Relaxed structures: RhSbSe4

In a sheet of RhSbSe4, one Se atom in 24 (next to 1 Rh and 2 Sb) was replaced by P, As or I. All runs used one cell of 36 atoms, in which the atoms and the in-plane lattice relaxed.

A sheet of RhSbSe4, relaxed in r2SCAN:
36
Lattice="6.4724 -11.2277 0 6.4724 11.2277 0 0 0 16.0649" pbc="T T F"
Se 8.47 -7.485 6.531
Se 8.47 -3.743 6.531
Se 1.997 0 6.531
Se 8.47 0 6.531
Se 8.47 3.743 6.531
Se 8.47 7.485 6.531
Se 5.498 -9.356 6.673
Se 5.498 -5.614 6.673
Se 5.498 -1.871 6.673
Se 5.498 1.871 6.673
Se 5.498 5.614 6.673
Se 5.498 9.356 6.673
Rh 6.472 -7.485 8.032
Sb 3.236 -5.614 8.032
Rh 6.472 -3.743 8.032
Sb 3.236 -1.871 8.032
Sb 9.709 -1.871 8.032
Rh 0 0 8.032
Rh 6.472 0 8.032
Sb 3.236 1.871 8.032
Sb 9.709 1.871 8.032
Rh 6.472 3.743 8.032
Sb 3.236 5.614 8.032
Rh 6.472 7.485 8.032
Se 7.447 -9.356 9.392
Se 7.447 -5.614 9.392
Se 7.447 -1.871 9.392
Se 7.447 1.871 9.392
Se 7.447 5.614 9.392
Se 7.447 9.356 9.392
Se 4.475 -7.485 9.534
Se 4.475 -3.743 9.534
Se 4.475 0 9.534
Se 10.947 0 9.534
Se 4.475 3.743 9.534
Se 4.475 7.485 9.534

A sheet of RhSbSe4, relaxed in PBEsol:
36
Lattice="6.4469 -11.17 0 6.4469 11.17 0 0 0 16.0649" pbc="T T F"
Se 8.419 -7.447 6.534
Se 8.419 -3.723 6.534
Se 1.972 0 6.534
Se 8.419 0 6.534
Se 8.419 3.723 6.534
Se 8.419 7.447 6.534
Se 5.497 -9.308 6.689
Se 5.497 -5.585 6.689
Se 5.497 -1.862 6.689
Se 5.497 1.862 6.689
Se 5.497 5.585 6.689
Se 5.497 9.308 6.689
Rh 6.447 -7.447 8.032
Sb 3.223 -5.585 8.032
Rh 6.447 -3.723 8.032
Sb 3.223 -1.862 8.032
Sb 9.67 -1.862 8.032
Rh 0 0 8.032
Rh 6.447 0 8.032
Sb 3.223 1.862 8.032
Sb 9.67 1.862 8.032
Rh 6.447 3.723 8.032
Sb 3.223 5.585 8.032
Rh 6.447 7.447 8.032
Se 7.396 -9.308 9.375
Se 7.396 -5.585 9.375
Se 7.396 -1.862 9.375
Se 7.396 1.862 9.375
Se 7.396 5.585 9.375
Se 7.396 9.308 9.375
Se 4.475 -7.447 9.53
Se 4.475 -3.723 9.53
Se 4.475 0 9.53
Se 10.922 0 9.53
Se 4.475 3.723 9.53
Se 4.475 7.447 9.53

P substituting for Se (next to 1 Rh and 2 Sb) in a sheet of RhSbSe4, 1 in 24, spin-polarized, relaxed in r2SCAN:
36
Lattice="6.4741 -11.2559 0 6.4741 11.2559 0 0 0 16.0649" pbc="T T F"
Se 8.47 -7.496 6.516
Se 8.482 -3.74 6.525
Se 8.49 0 6.542
Se 8.482 3.74 6.525
Se 8.47 7.496 6.516
Se 5.495 -9.366 6.668
Se 5.505 -5.624 6.659
Se 5.512 -1.881 6.662
Se 5.512 1.881 6.662
Se 5.505 5.624 6.659
Se 5.495 9.366 6.668
P 1.943 0 6.825
Rh 6.467 -7.494 8.024
Sb 9.71 -5.621 8.009
Rh 6.481 -3.753 8.021
Sb 3.241 -1.89 8.011
Sb 9.719 -1.869 8.047
Rh 0.031 0 8.015
Rh 6.481 0 8.027
Sb 3.241 1.89 8.011
Sb 9.719 1.869 8.047
Rh 6.481 3.753 8.021
Sb 9.71 5.621 8.009
Rh 6.467 7.494 8.024
Se 7.43 -9.366 9.392
Se 7.454 -5.629 9.378
Se 7.443 -1.881 9.384
Se 7.443 1.881 9.384
Se 7.454 5.629 9.378
Se 7.43 9.366 9.392
Se 4.476 -7.496 9.525
Se 4.482 -3.76 9.51
Se 4.49 0 9.522
Se 4.482 3.76 9.51
Se 4.476 7.496 9.525
Se 10.901 0 9.579

P substituting for Se (next to 1 Rh and 2 Sb) in a sheet of RhSbSe4, 1 in 24, spin-polarized, relaxed in PBEsol:
36
Lattice="6.4569 -11.1168 0 6.4569 11.1168 0 0 0 16.0649" pbc="T T F"
Se 8.414 -7.419 6.515
Se 8.429 -3.7 6.532
Se 8.446 0 6.548
Se 8.429 3.7 6.532
Se 8.414 7.419 6.515
Se 5.495 -9.253 6.685
Se 5.507 -5.554 6.674
Se 5.517 -1.854 6.675
P 1.876 0 6.686
Se 5.517 1.854 6.675
Se 5.507 5.554 6.674
Se 5.495 9.253 6.685
Rh 6.453 -7.405 8.03
Sb 3.227 -5.543 8.012
Rh 6.462 -3.704 8.028
Sb 3.211 -1.791 7.987
Rh 0.034 0 8.03
Rh 6.478 0 8.033
Sb 3.211 1.791 7.987
Rh 6.462 3.704 8.028
Sb 3.227 5.543 8.012
Rh 6.453 7.405 8.03
Sb 9.701 -1.849 8.058
Sb 9.701 1.849 8.058
Se 7.404 -9.258 9.39
Se 7.423 -5.56 9.376
Se 7.416 -1.859 9.381
Se 7.416 1.859 9.381
Se 7.423 5.56 9.376
Se 7.404 9.258 9.39
Se 4.494 -7.388 9.531
Se 4.484 -3.674 9.491
Se 4.484 3.674 9.491
Se 4.494 7.388 9.531
Se 4.526 0 9.555
Se 10.897 0 9.587

As substituting for Se (next to 1 Rh and 2 Sb) in a sheet of RhSbSe4, 1 in 24, spin-polarized, relaxed in r2SCAN:
36
Lattice="6.496 -11.1568 0 6.496 11.1568 0 0 0 16.0649" pbc="T T F"
Se 8.477 -7.457 6.514
Se 8.497 -3.724 6.535
As 1.87 0 6.499
Se 8.508 0 6.546
Se 8.497 3.724 6.535
Se 8.477 7.457 6.514
Se 5.497 -9.292 6.666
Se 5.518 -5.578 6.66
Se 5.542 -1.861 6.671
Se 5.542 1.861 6.671
Se 5.518 5.578 6.66
Se 5.497 9.292 6.666
Rh 6.5 -7.45 8.026
Sb 3.254 -5.564 8.021
Rh 6.507 -3.727 8.031
Sb 3.25 -1.791 8.011
Rh 0.016 0 8.029
Rh 6.521 0 8.045
Sb 3.25 1.791 8.011
Rh 6.507 3.727 8.031
Sb 3.254 5.564 8.021
Rh 6.5 7.45 8.026
Sb 9.753 -1.851 8.064
Sb 9.753 1.851 8.064
Se 7.475 -9.306 9.402
Se 7.489 -5.593 9.391
Se 7.483 -1.876 9.403
Se 7.483 1.876 9.403
Se 7.489 5.593 9.391
Se 7.475 9.306 9.402
Se 4.507 -7.42 9.536
Se 4.497 -3.691 9.504
Se 4.497 3.691 9.504
Se 4.507 7.42 9.536
Se 4.54 0 9.58
Se 10.915 0 9.6

As substituting for Se (next to 1 Rh and 2 Sb) in a sheet of RhSbSe4, 1 in 24, spin-polarized, relaxed in PBEsol:
36
Lattice="6.4726 -11.0813 0 6.4726 11.0813 0 0 0 16.0649" pbc="T T F"
Se 8.427 -7.413 6.516
Se 8.446 -3.701 6.535
As 1.843 0 6.493
Se 8.455 0 6.546
Se 8.446 3.701 6.535
Se 8.427 7.413 6.516
Se 5.502 -9.234 6.685
Se 5.52 -5.542 6.675
Se 5.538 -1.85 6.686
Se 5.538 1.85 6.686
Se 5.52 5.542 6.675
Se 5.502 9.234 6.685
Rh 6.476 -7.398 8.029
Sb 3.242 -5.522 8.02
Rh 6.483 -3.702 8.032
Sb 3.232 -1.771 8.006
Rh 0.006 0 8.045
Rh 6.497 0 8.046
Sb 3.232 1.771 8.006
Rh 6.483 3.702 8.032
Sb 3.242 5.522 8.02
Rh 6.476 7.398 8.029
Sb 9.717 -1.841 8.06
Sb 9.717 1.841 8.06
Se 7.433 -9.24 9.394
Se 7.445 -5.555 9.378
Se 7.439 -1.861 9.388
Se 7.439 1.861 9.388
Se 7.445 5.555 9.378
Se 7.433 9.24 9.394
Se 4.511 -7.367 9.532
Se 4.499 -3.66 9.499
Se 4.499 3.66 9.499
Se 4.511 7.367 9.532
Se 4.546 0 9.58
Se 10.9 0 9.594

I substituting for Se (next to 1 Rh and 2 Sb) in a sheet of RhSbSe4, 1 in 24, relaxed in r2SCAN:
36
Lattice="6.487 -11.2784 0 6.487 11.2784 0 0 0 16.0649" pbc="T T F"
I 1.972 0 6.084
Se 8.491 -7.487 6.546
Se 8.481 0 6.55
Se 8.491 7.487 6.546
Se 5.469 -9.367 6.646
Se 8.475 -3.751 6.558
Se 8.475 3.751 6.558
Se 5.469 9.367 6.646
Se 5.514 -5.627 6.693
Se 5.556 -1.886 6.686
Se 5.556 1.886 6.686
Se 5.514 5.627 6.693
Rh 12.92 0 7.944
Rh 6.484 -7.518 8.027
Sb 9.725 -5.612 8.045
Sb 9.725 5.612 8.045
Rh 6.484 7.518 8.027
Rh 6.496 -3.769 8.066
Sb 3.299 -1.975 8.108
Sb 9.717 -1.876 8.051
Rh 6.487 0 8.057
Sb 9.717 1.876 8.051
Sb 3.299 1.975 8.108
Rh 6.496 3.769 8.066
Se 7.43 -9.422 9.345
Se 7.43 9.422 9.345
Se 7.458 -5.658 9.412
Se 7.454 -1.882 9.432
Se 7.454 1.882 9.432
Se 7.458 5.658 9.412
Se 4.494 -7.525 9.545
Se 4.491 0 9.532
Se 11.047 0 9.514
Se 4.494 7.525 9.545
Se 4.492 -3.779 9.584
Se 4.492 3.779 9.584

I substituting for Se (next to 1 Rh and 2 Sb) in a sheet of RhSbSe4, 1 in 24, relaxed in PBEsol:
36
Lattice="6.4546 -11.2167 0 6.4546 11.2167 0 0 0 16.0649" pbc="T T F"
I 1.955 0 6.12
Se 8.434 -7.454 6.549
Se 8.434 7.454 6.549
Se 8.414 -3.726 6.56
Se 8.419 0 6.554
Se 8.414 3.726 6.56
Se 5.462 -9.316 6.656
Se 5.509 -5.596 6.706
Se 5.543 -1.875 6.704
Se 5.543 1.875 6.704
Se 5.509 5.596 6.706
Se 5.462 9.316 6.656
Rh 12.862 0 7.936
Rh 6.453 -7.479 8.023
Sb 9.678 -5.579 8.044
Sb 9.678 5.579 8.044
Rh 6.453 7.479 8.023
Rh 6.461 -3.749 8.066
Sb 3.279 -1.966 8.111
Sb 9.669 -1.864 8.053
Rh 6.452 0 8.058
Sb 9.669 1.864 8.053
Sb 3.279 1.966 8.111
Rh 6.461 3.749 8.066
Se 7.369 -9.374 9.328
Se 7.369 9.374 9.328
Se 7.399 -5.629 9.393
Se 7.392 -1.872 9.417
Se 7.392 1.872 9.417
Se 7.399 5.629 9.393
Se 4.492 -7.486 9.54
Se 4.483 0 9.528
Se 11.016 0 9.51
Se 4.492 7.486 9.54
Se 4.489 -3.765 9.582
Se 4.489 3.765 9.582
